Tetragonal Au2ScAsSe4 from first principles

This crystal was derived from Ag2GaAsSe4 (I-4) by replacing Ag by Au, then replacing Ga by Sc.

HSE06: hybrid DFT (VASP), gave the structure
r2SCAN: meta-GGA DFT (VASP), relaxed for itself
PET-OMat-S: machine-learned potential, relaxed for itself
mBJ: DFT with a model potential (VASP), at the HSE06 geometry

Computing times, on virtual CPUs of a shared Intel Xeon server
Method | k-points | One run
HSE06 (VASP) | 3×3×3 | 5.2 min on 8 CPUs
r2SCAN (VASP) | 5×5×5 | 5.2 min on 1 CPU
mBJ (VASP) | 5×5×5 | 13 min on 1 CPU
HSE12s (VASP) | 3×3×3 | 6.4 min on 8 CPUs
PET-OMat-S | n/a | under 1 s on 1 CPU
One run is the wall time to compute the 8-atom cell from scratch, at fixed geometry with those k-points, plus any analysis of its bands, orbitals and charges, which differs between methods. Semilocal runs correct the energies, forces and stresses of HSE06 (VASP) for a coarse k-mesh, and a single run's time leaves them out.

A machine-learned potential finds that this structure, once disturbed, distorts and gains at least 103 meV per atom. The HSE06 k-mesh is coarse, which can put its gap about 0.05 eV off.

The crystal is tetragonal (I-4). Its primitive cell in extended XYZ format, in Å:
8
Lattice="-3 3 6.0286 3 -3 6.0286 3 3 -6.0286" pbc="T T T"
Sc 0 0 6.029
As 0 3 3.014
Se 1.505 -1.47 7.541
Se 1.53 1.495 -1.513
Se 1.495 4.47 1.513
Se 1.47 1.505 4.516
Au 0 0 0
Au 3 0 3.014

Sc has 4 Se at 2.59 Å; As has 4 Se at 2.58 Å; Au has 4 Se at 2.62 Å.

Property | Method and value
Band gap (eV) | HSE06 gives 1.22, r2SCAN gives 0.81, mBJ gives 1.02
Formation energy (eV/atom) | HSE06 gives −0.416, r2SCAN gives −0.401, PET-OMat-S gives −0.364
Volume per atom (Å³) | HSE06 gives 27.13, r2SCAN gives 27.06, PET-OMat-S gives 27.71
Harmonic-mean electron mass (m_e) | HSE06 gives 0.409, r2SCAN gives 0.407
Harmonic-mean hole mass (m_e) | HSE06 gives 0.71, r2SCAN gives 0.65, mBJ gives 0.83

In HSE06 the gap is indirect.

At 0 K, PET-OMat-S finds it unstable, with imaginary vibration at the zone centre (down to 30i cm⁻¹).